Crystal record: CuInSbTe4 (Imma)

This crystal was derived from AgInSbS4 (Imma) by replacing Ag by Cu, then replacing S by Te.

How was it computed?
Our DFT code relaxed the cell in r2SCAN, with our DFT code's soft PAW datasets, plane waves to 500 eV, Gaussian smearing of 0.1 eV. A copy was also relaxed with the hybrid HSE06 (our DFT code) and PBEsol (our DFT code).

Computing times, on virtual CPUs of a shared AMD EPYC server
Method | k-points | One run
r2SCAN (our DFT code) | 6×6×6 | 2.5 min on 2 CPUs
PBEsol (our DFT code) | 6×6×6 | 74 s on 2 CPUs
r2SCAN+D4 (our DFT code) | 6×6×6 | 96 s on 2 CPUs
TASK (VASP) | 6×6×6 | not given
HSE06 (our DFT code) | 6×6×6 | 75 s on 16 CPUs
HSE06 (VASP) | 6×6×6 | not given
One run is the wall time to compute the 14-atom cell from scratch, at fixed geometry with those k-points, plus any analysis of its bands, orbitals and charges, which differs between methods. HSE06 (VASP) takes its exact exchange from every second k-point along each axis.

HSE06 tends to make a metal's bands too wide and its moments too large, so a GGA is often nearer to measurement. The density of states is a broadened average over interpolated bands, and can be 20% or more from the value at the Fermi level itself.

What does the calculation predict?
Formation energy (eV/atom): r2SCAN gives −0.162, HSE06 gives −0.167, PBEsol gives −0.076
Volume per atom (Å³): r2SCAN gives 30.68, HSE06 gives 30.51, PBEsol gives 29.76
Bulk modulus (GPa): r2SCAN gives 50, PBEsol gives 53
Density of states within 0.4 eV of E_F (states/eV per atom): r2SCAN gives 0.54, HSE06 gives 0.38, PBEsol gives 0.56

It has no band gap in r2SCAN, and the states at the Fermi level are mainly Te p. It has none in HSE06 either. The machine-learned potential SevenNet-0 has no result, as it relaxes the crystal to another structure.

What is known of its stability?
At 0 K, PBEsol finds a vibration that is very soft or unstable.

Where are the atoms?
The crystal is orthorhombic (Imma). Its primitive cell in extended XYZ format, in Å:
14
Lattice="-4.1653 4.2332 6.0896 4.1653 -4.2332 6.0896 4.1653 4.2332 -6.0896" pbc="T T T"
Te 0 4.147 3.037
Te 4.165 0.086 3.053
Te 0 0.086 3.037
Te 4.165 4.147 3.053
Te 2.051 6.35 0.03
Te 2.114 -2.117 6.06
Te 2.114 2.117 6.119
Te 2.051 2.117 -0.03
Cu 4.165 2.117 1.439
Cu 0 2.117 4.651
In 0 4.233 0
In 0 0 0
Sb 2.083 -2.117 3.045
Sb 2.083 2.117 -3.045